Relaxed structures: ZrPd3

One point defect at a time was put into ZrPd3: Pd vacancy; Zr vacancy; Pd-on-Zr antisite. The perfect cell has 32 atoms. Its lattice was held, and the atoms relaxed.

A neutral Pd vacancy in ZrPd3 (Pm-3m), 32-atom cell, relaxed in r2SCAN (VASP):
{"group": "P4/mmm", "cell": {"a": 8.004, "c": 8.004}, "sites": [["Pd", "1b", 0, 0, 0.5], ["Pd", "1c", 0.5, 0.5, 0], ["Pd", "1d", 0.5, 0.5, 0.5], ["Pd", "2e", 0, 0.5, 0.5], ["Pd", "2f", 0, 0.5, 0], ["Pd", "8s", 0, 0.2494, 0.2482], ["Pd", "8t", 0.2501, 0.5, 0.249], ["Zr", "4j", 0.2446, 0.2446, 0], ["Zr", "4k", 0.2506, 0.2506, 0.5]]}

A neutral Pd vacancy in ZrPd3 (Pm-3m), 32-atom cell, relaxed in PBEsol (Quantum ESPRESSO):
{"group": "P4/mmm", "cell": {"a": 7.942, "c": 7.942}, "sites": [["Pd", "1b", 0, 0, 0.5], ["Pd", "1c", 0.5, 0.5, 0], ["Pd", "1d", 0.5, 0.5, 0.5], ["Pd", "2e", 0, 0.5, 0.5], ["Pd", "2f", 0, 0.5, 0], ["Pd", "8s", 0, 0.2493, 0.2485], ["Pd", "8t", 0.2501, 0.5, 0.2489], ["Zr", "4j", 0.2445, 0.2445, 0], ["Zr", "4k", 0.2506, 0.2506, 0.5]]}

A neutral Zr vacancy in ZrPd3 (Pm-3m), 32-atom cell, relaxed in r2SCAN (VASP):
{"group": "Pm-3m", "cell": {"a": 8.004}, "sites": [["Pd", "12i", 0, 0.2496, 0.2496], ["Pd", "12j", 0.2503, 0.2503, 0.5], ["Zr", "1b", 0.5, 0.5, 0.5], ["Zr", "3c", 0, 0.5, 0.5], ["Zr", "3d", 0, 0, 0.5]]}

A neutral Zr vacancy in ZrPd3 (Pm-3m), 32-atom cell, relaxed in PBEsol (Quantum ESPRESSO):
{"group": "Pm-3m", "cell": {"a": 7.942}, "sites": [["Pd", "12i", 0, 0.2491, 0.2491], ["Pd", "12j", 0.2502, 0.2502, 0.5], ["Zr", "1b", 0.5, 0.5, 0.5], ["Zr", "3c", 0, 0.5, 0.5], ["Zr", "3d", 0, 0, 0.5]]}

A neutral Pd-on-Zr antisite in ZrPd3 (Pm-3m), 32-atom cell, relaxed in r2SCAN (VASP):
{"group": "Pm-3m", "cell": {"a": 8.004}, "sites": [["Pd", "1a", 0, 0, 0], ["Pd", "12i", 0, 0.2507, 0.2507], ["Pd", "12j", 0.2503, 0.2503, 0.5], ["Zr", "1b", 0.5, 0.5, 0.5], ["Zr", "3c", 0, 0.5, 0.5], ["Zr", "3d", 0, 0, 0.5]]}

A neutral Pd-on-Zr antisite in ZrPd3 (Pm-3m), 32-atom cell, relaxed in PBEsol (Quantum ESPRESSO):
{"group": "Pm-3m", "cell": {"a": 7.942}, "sites": [["Pd", "1a", 0, 0, 0], ["Pd", "12i", 0, 0.2503, 0.2503], ["Pd", "12j", 0.2502, 0.2502, 0.5], ["Zr", "1b", 0.5, 0.5, 0.5], ["Zr", "3c", 0, 0.5, 0.5], ["Zr", "3d", 0, 0, 0.5]]}
